K2HgHfO4 (C2/m)

This crystal was built from K2CdHfO4 (C2/m; itself made from RbScO2 by substitution) by replacing Cd by Hg.

Method
VASP relaxed the cell in PBEsol, with PBE PAW potentials (O, K_sv, Hf_pv, Hg), a 520 eV cutoff, Gaussian smearing of 0.02 eV. That geometry also served for the hybrid HSE06@PBE (GPAW). A copy was also relaxed with the machine-learned potential SevenNet-l3i5.

Computing times, on virtual CPUs of a shared server
Method | k-points | One run
PBEsol (VASP) | 8×4×8 | not given
r2SCAN (VASP) | 8×4×8 | not given
HSE06@PBE (GPAW) | 4×3×4 | 8.7 min on 4 CPUs
SevenNet-l3i5 | n/a | under 1 s on 1 CPU
One run is the wall time to compute the 8-atom cell from scratch, at fixed geometry with those k-points, plus any analysis of its bands, orbitals and charges, which differs between methods.

A machine-learned potential finds that this structure, once disturbed, distorts and gains at least 29 meV per atom. Spin-orbit coupling is left out of the properties listed below, though the crystal holds Hg.

Structure
The crystal is monoclinic (C2/m). Its primitive cell in extended XYZ format, in Å:
8
Lattice="0 3.2481 0 -0.8678 0 6.0908 6.0573 -1.6241 -0.1229" pbc="T T T"
O 4.797 1.624 0.969
O 0.393 0 4.999
O 4.361 0 3.418
O 0.828 1.624 2.549
K 2.482 1.624 4.576
K 2.708 0 1.392
Hg 0 1.624 0
Hf -0.434 0 3.045

K has 6 O at 2.62 to 2.87 Å; Hf has 6 O at 2.12 Å; Hg has 6 O at 2.33 to 2.68 Å.

Properties
Property | PBEsol | HSE06@PBE | SevenNet-l3i5
Band gap (eV) | 1.15 | 2.57 | n/a
Formation energy (eV/atom) | −2.016 | n/a | −1.942
Volume per atom (Å³) | 14.94 | n/a | 15.87
Harmonic-mean electron mass (m_e) | 0.420 | n/a | n/a
Highest TO phonon at Γ (cm⁻¹) | 571 | n/a | 561

In PBEsol the gap is indirect; the valence edge is mainly O p and Hg d; the conduction edge is mainly O p and Hg s.

Stability
At 0 K, PBEsol finds no imaginary vibration at the zone centre, though SevenNet-l3i5 finds it unstable against strain.